Relaxed structures: La3FeAl2O9

Shear strain was applied to La3FeAl2O9 between [1-100] and [11-20]. The strain is the decrease of the right angle between them, in hundredths of a radian. Indices refer to the conventional cell of the ordered crystal (P-3m1). On the cubic axes of the simpler crystal in which Al and Fe aren't told apart, [11-20] is of the type <110> and [1-100] is of the type <211>. Only the atoms relaxed in the strained cells.

La3FeAl2O9 (P-3m1), +1.8% shear strain between [1-100] and [11-20], spin-polarized, relaxed in PBE (GPAW):
{"group": "P-1", "cell": {"a": 5.421, "b": 5.464, "c": 6.7, "alpha": 90.0, "beta": 90.0, "gamma": 119.22}, "sites": [["Al", "2i", 0.3332, 0.6663, 0.3397], ["Fe", "1a", 0, 0, 0], ["La", "1b", 0, 0, 0.5], ["La", "2i", 0.3331, 0.6654, 0.8347], ["O", "1f", 0.5, 0, 0.5], ["O", "1g", 0, 0.5, 0.5], ["O", "1h", 0.5, 0.5, 0.5], ["O", "2i", 0.1687, 0.8263, 0.1737], ["O", "2i", 0.1725, 0.3421, 0.1736], ["O", "2i", 0.3433, 0.1718, 0.827]]}

La3FeAl2O9 (P-3m1), +3.6% shear strain between [1-100] and [11-20], spin-polarized, relaxed in PBE (GPAW):
{"group": "P-1", "cell": {"a": 5.379, "b": 5.464, "c": 6.7, "alpha": 90.0, "beta": 90.0, "gamma": 118.44}, "sites": [["Al", "2i", 0.3317, 0.665, 0.3392], ["Fe", "1a", 0, 0, 0], ["La", "1b", 0, 0, 0.5], ["La", "2i", 0.3309, 0.6643, 0.8336], ["O", "1f", 0.5, 0, 0.5], ["O", "1g", 0, 0.5, 0.5], ["O", "1h", 0.5, 0.5, 0.5], ["O", "2i", 0.1358, 0.7963, 0.175], ["O", "2i", 0.193, 0.3383, 0.1756], ["O", "2i", 0.3496, 0.149, 0.8312]]}

La3FeAl2O9 (P-3m1), +5.4% shear strain between [1-100] and [11-20], spin-polarized, relaxed in PBE (GPAW):
{"group": "P-1", "cell": {"a": 5.336, "b": 5.465, "c": 6.7, "alpha": 90.0, "beta": 90.0, "gamma": 117.66}, "sites": [["Al", "2i", 0.331, 0.6642, 0.3391], ["Fe", "1a", 0, 0, 0], ["La", "1b", 0, 0, 0.5], ["La", "2i", 0.3296, 0.6629, 0.8335], ["O", "1f", 0.5, 0, 0.5], ["O", "1g", 0, 0.5, 0.5], ["O", "1h", 0.5, 0.5, 0.5], ["O", "2i", 0.1317, 0.7935, 0.1757], ["O", "2i", 0.1908, 0.3363, 0.1767], ["O", "2i", 0.3528, 0.1512, 0.8332]]}
